Monoclinic Cd2ZnSeTeS from first principles

Cd2ZnSeTeS was derived from Cd2ZnSeTe2 (Cmc21) by replacing 50% of the Te by S in an ordered pattern.

Method
The geometry is from HSE06 (our DFT code, 420 eV cutoff) under symmetry constraints. Values from r2SCAN (our DFT code) follow a separate relaxation.

Computing times, on virtual CPUs of a shared AMD EPYC server
Method | k-points | One run
HSE06 (our DFT code) | 3×3×3 | 93 s on 2 CPUs
r2SCAN (our DFT code) | 4×4×4 | 1.9 min on 1 CPU
r2SCAN+D4 (VASP) | 4×4×4 | not given
HISS (our DFT code) | 3×3×3 | 2.3 min on 2 CPUs
One run is the wall time to compute the 12-atom cell from scratch, at fixed geometry with those k-points, plus any analysis of its bands, orbitals and charges, which differs between methods. Semilocal runs correct the energies, forces and stresses of HSE06 (our DFT code) and HISS (our DFT code) for a coarse k-mesh, and a single run's time leaves them out.

Spin-orbit coupling is left out of the properties listed below, though the crystal holds Te. The formation energy's elemental references include the S8 molecule. The HSE06 k-mesh is coarse, which can put its gap about 0.05 eV off.

Properties
Band gap (eV): HSE06 gives 1.93, r2SCAN gives 1.50
Formation energy (eV/atom): HSE06 gives −0.734, r2SCAN gives −0.728
Volume per atom (Å³): HSE06 gives 27.54, r2SCAN gives 27.31

In HSE06 the gap is direct. LDA in the program GPAW disagrees on the band gap, giving 0.71 eV. Local-orbital PBEsol+D3(BJ) in the program SIESTA disagrees on the formation energy, giving −0.460 eV/atom. mBEEF in the program VASP has no result, as its relaxation didn't settle in 14 steps.

Stability
At 0 K, HSE06 finds no imaginary vibration at the zone centre. Its HSE06 energy of mixing from Cd2ZnSeTe2 and Cd2ZnSeS2 in the Cmc21 structure is +9 meV/atom.

Structure
data_Cd2ZnSeTeS
_symmetry_space_group_name_H-M 'Cc'
_symmetry_Int_Tables_number 9
_cell_length_a 12.859
_cell_length_b 7.382
_cell_length_c 6.963
_cell_angle_alpha 90
_cell_angle_beta 90.57
_cell_angle_gamma 90
loop_
_atom_site_label
_atom_site_fract_x
_atom_site_fract_y
_atom_site_fract_z
Zn1 0.4859 0.1591 0.0094
Se1 0.4949 0.1485 0.3673
Cd1 0.3452 0.6544 0.0259
Cd2 0.1698 0.1904 0.9867
S1 0.3445 0.6697 0.3938
Te1 0.1598 0.1815 0.3916